Relaxed structures: Li2AuNiO4

Films of Li2AuNiO4 with (100) faces were cut to different thicknesses. Each has the bulk's composition, and bare surfaces. The in-plane lattice was held at the bulk's, and all atoms relaxed.

Li2AuNiO4 (I-4m2), relaxed in PW91 (SIESTA):
{"group": "I-4m2", "cell": {"a": 4.324, "c": 8.55}, "sites": [["Au", "2c", 0, 0.5, 0.25], ["Li", "2a", 0, 0, 0], ["Li", "2d", 0, 0.5, 0.75], ["Ni", "2b", 0, 0, 0.5], ["O", "4e", 0, 0, 0.2788], ["O", "4f", 0, 0.5, 0.0055]]}

The (100) surface of Li2AuNiO4 (I-4m2), 4.3 Å film, relaxed in PBE (Quantum ESPRESSO):
16
Lattice="8.4702 0 0 0 4.3147 0 0 0 15.1545" pbc="T T F"
O 6.612 2.157 6.126
Au 2.051 0 6.398
Li 6.489 0 6.39
O 0.021 0 6.572
O 4.084 0 6.561
Li 4.582 2.157 6.551
O 1.748 2.157 6.696
Ni 8.295 2.157 6.689
Ni 4.06 0 8.465
O 5.983 0 8.459
Li 0.347 0 8.604
O 4.256 2.157 8.582
O 8.319 2.157 8.594
Li 2.254 2.157 8.764
Au 6.286 2.157 8.757
O 2.377 0 9.028

The (100) surface of Li2AuNiO4 (I-4m2), 4.3 Å film, relaxed in PW91 (SIESTA):
16
Lattice="8.554 0 0 0 4.3236 0 0 0 15.1545" pbc="T T F"
O 6.707 2.162 6.131
Au 2.078 0 6.395
Li 6.544 0 6.376
O 4.136 0 6.548
Li 4.574 2.162 6.546
O 0.027 0 6.578
O 1.758 2.162 6.714
Ni 8.392 2.162 6.698
O 6.035 0 8.44
Ni 4.115 0 8.456
Li 0.297 0 8.608
O 4.304 2.162 8.577
O 8.413 2.162 8.606
Li 2.267 2.162 8.778
Au 6.355 2.162 8.76
O 2.43 0 9.024

The (100) surface of Li2AuNiO4 (I-4m2), 6.5 Å film, relaxed in PBE (Quantum ESPRESSO):
24
Lattice="8.4702 0 0 0 4.3147 0 0 0 17.309" pbc="T T F"
Au 2.111 0 6.331
O 0.049 0 6.463
O 1.814 2.157 6.511
Li 6.375 0 6.568
Li 4.344 2.157 6.647
O 6.522 2.157 6.589
Ni 8.404 2.157 6.585
O 4.155 0 6.699
Li 0.245 0 8.654
O 2.322 0 8.654
Ni 4.175 0 8.654
O 6.097 0 8.654
Li 2.14 2.157 8.654
O 4.32 2.157 8.654
Au 6.369 2.157 8.654
O 8.424 2.157 8.654
O 4.155 0 10.61
Li 6.375 0 10.741
Li 4.344 2.157 10.662
O 6.522 2.157 10.72
Ni 8.404 2.157 10.724
O 0.049 0 10.846
O 1.814 2.157 10.798
Au 2.111 0 10.978

The (100) surface of Li2AuNiO4 (I-4m2), 6.5 Å film, relaxed in PW91 (SIESTA):
24
Lattice="8.554 0 0 0 4.3236 0 0 0 17.309" pbc="T T F"
Au 2.135 0 6.328
O 0.053 0 6.477
Li 6.434 0 6.545
O 1.82 2.162 6.524
Li 4.356 2.162 6.637
O 6.619 2.162 6.559
Ni 8.493 2.162 6.593
O 4.206 0 6.7
Li 0.222 0 8.654
O 2.368 0 8.654
Ni 4.221 0 8.654
O 6.136 0 8.654
Li 2.161 2.162 8.654
O 4.359 2.162 8.654
Au 6.433 2.162 8.654
O 8.518 2.162 8.654
O 4.206 0 10.609
Li 4.356 2.162 10.672
Ni 8.493 2.162 10.716
O 0.053 0 10.832
Li 6.434 0 10.764
O 1.82 2.162 10.785
O 6.619 2.162 10.75
Au 2.135 0 10.981

The (100) surface of Li2AuNiO4 (I-4m2), 8.6 Å film, relaxed in PBE (Quantum ESPRESSO):
32
Lattice="8.4702 0 0 0 4.3147 0 0 0 19.4634" pbc="T T F"
Au 2.093 0 6.271
O 0.029 0 6.42
Ni 8.371 2.157 6.393
Li 6.388 0 6.524
O 1.762 2.157 6.49
O 6.542 2.157 6.517
O 4.117 0 6.649
Li 4.386 2.157 6.606
Ni 4.193 0 8.599
O 6.126 0 8.577
Li 2.051 2.157 8.607
O 4.351 2.157 8.591
Au 6.425 2.157 8.612
Li 0.175 0 8.673
O 2.286 0 8.808
O 8.467 2.157 8.931
O 4.232 0 10.532
O 6.521 2.157 10.656
Li 4.41 2.157 10.79
O 0.116 0 10.872
Au 2.19 0 10.852
Li 6.286 0 10.856
O 1.891 2.157 10.887
Ni 8.428 2.157 10.865
O 8.352 2.157 12.815
Li 0.151 0 12.858
O 2.307 0 12.946
Li 2.153 2.157 12.94
O 5.997 0 12.973
O 4.264 2.157 13.043
Ni 4.136 0 13.071
Au 6.328 2.157 13.192

The (100) surface of Li2AuNiO4 (I-4m2), 8.6 Å film, relaxed in PW91 (SIESTA):
32
Lattice="8.554 0 0 0 4.3236 0 0 0 19.4634" pbc="T T F"
Au 2.118 0 6.277
Ni 8.461 2.162 6.427
O 0.028 0 6.456
Li 6.436 0 6.498
O 1.768 2.162 6.507
O 6.631 2.162 6.49
Li 4.39 2.162 6.6
O 4.17 0 6.652
Ni 4.238 0 8.606
O 6.163 0 8.581
Li 2.103 2.162 8.621
O 4.383 2.162 8.606
Au 6.485 2.162 8.609
Li 0.168 0 8.658
O 2.333 0 8.786
O 0.002 2.162 8.923
O 4.279 0 10.541
O 6.61 2.162 10.678
Li 6.38 0 10.843
Li 4.445 2.162 10.805
O 0.106 0 10.857
Au 2.208 0 10.854
O 1.886 2.162 10.882
Ni 8.515 2.162 10.858
O 8.447 2.162 12.811
Li 0.113 0 12.863
O 2.354 0 12.973
Ni 4.184 0 13.036
O 6.045 0 12.957
Li 2.159 2.162 12.965
O 4.305 2.162 13.008
Au 6.395 2.162 13.186

The (100) surface of Li2AuNiO4 (I-4m2), 10.8 Å film, relaxed in PBE (Quantum ESPRESSO):
40
Lattice="8.4702 0 0 0 4.3147 0 0 0 21.6179" pbc="T T F"
Au 2.082 0 6.264
Ni 8.341 2.157 6.328
O 0.014 0 6.382
O 1.72 2.157 6.423
Li 6.408 0 6.53
O 6.546 2.157 6.46
Li 4.391 2.157 6.648
O 4.114 0 6.707
Li 0.163 0 8.619
Ni 4.201 0 8.635
O 6.109 0 8.618
Li 2.048 2.157 8.581
O 4.321 2.157 8.643
Au 6.4 2.157 8.634
O 2.313 0 8.786
O 8.449 2.157 8.903
O 0.116 0 10.809
Au 2.169 0 10.809
O 4.221 0 10.809
Li 6.381 0 10.809
Ni 0.022 2.157 10.809
O 1.946 2.157 10.809
Li 4.279 2.157 10.809
O 6.558 2.157 10.809
O 8.449 2.157 12.715
O 2.313 0 12.832
Li 0.163 0 12.999
Ni 4.201 0 12.982
O 6.109 0 13
Li 2.048 2.157 13.037
O 4.321 2.157 12.975
Au 6.4 2.157 12.984
O 4.114 0 14.911
Li 4.391 2.157 14.97
Li 6.408 0 15.088
O 0.014 0 15.236
O 1.72 2.157 15.194
O 6.546 2.157 15.158
Ni 8.341 2.157 15.29
Au 2.082 0 15.354

The (100) surface of Li2AuNiO4 (I-4m2), 10.8 Å film, relaxed in PW91 (SIESTA):
40
Lattice="8.554 0 0 0 4.3236 0 0 0 21.6179" pbc="T T F"
Au 2.109 0 6.269
O 0.016 0 6.417
O 1.725 2.162 6.44
O 6.632 2.162 6.425
Ni 8.432 2.162 6.367
Li 6.452 0 6.503
Li 4.397 2.162 6.641
O 4.172 0 6.714
Li 0.148 0 8.609
Ni 4.246 0 8.642
O 6.149 0 8.619
Li 2.094 2.162 8.588
Au 6.458 2.162 8.622
O 4.35 2.162 8.653
O 2.358 0 8.766
O 8.538 2.162 8.89
O 0.116 0 10.809
Au 2.193 0 10.809
O 4.27 0 10.809
Li 6.454 0 10.809
Ni 0.022 2.162 10.809
O 1.94 2.162 10.809
Li 4.338 2.162 10.809
O 6.643 2.162 10.809
O 8.538 2.162 12.728
O 2.358 0 12.852
Li 0.148 0 13.009
Ni 4.246 0 12.976
O 6.149 0 12.999
Li 2.094 2.162 13.03
O 4.35 2.162 12.965
Au 6.458 2.162 12.996
O 4.172 0 14.904
Li 4.397 2.162 14.977
Li 6.452 0 15.115
O 0.016 0 15.201
O 1.725 2.162 15.178
O 6.632 2.162 15.193
Au 2.109 0 15.349
Ni 8.432 2.162 15.251
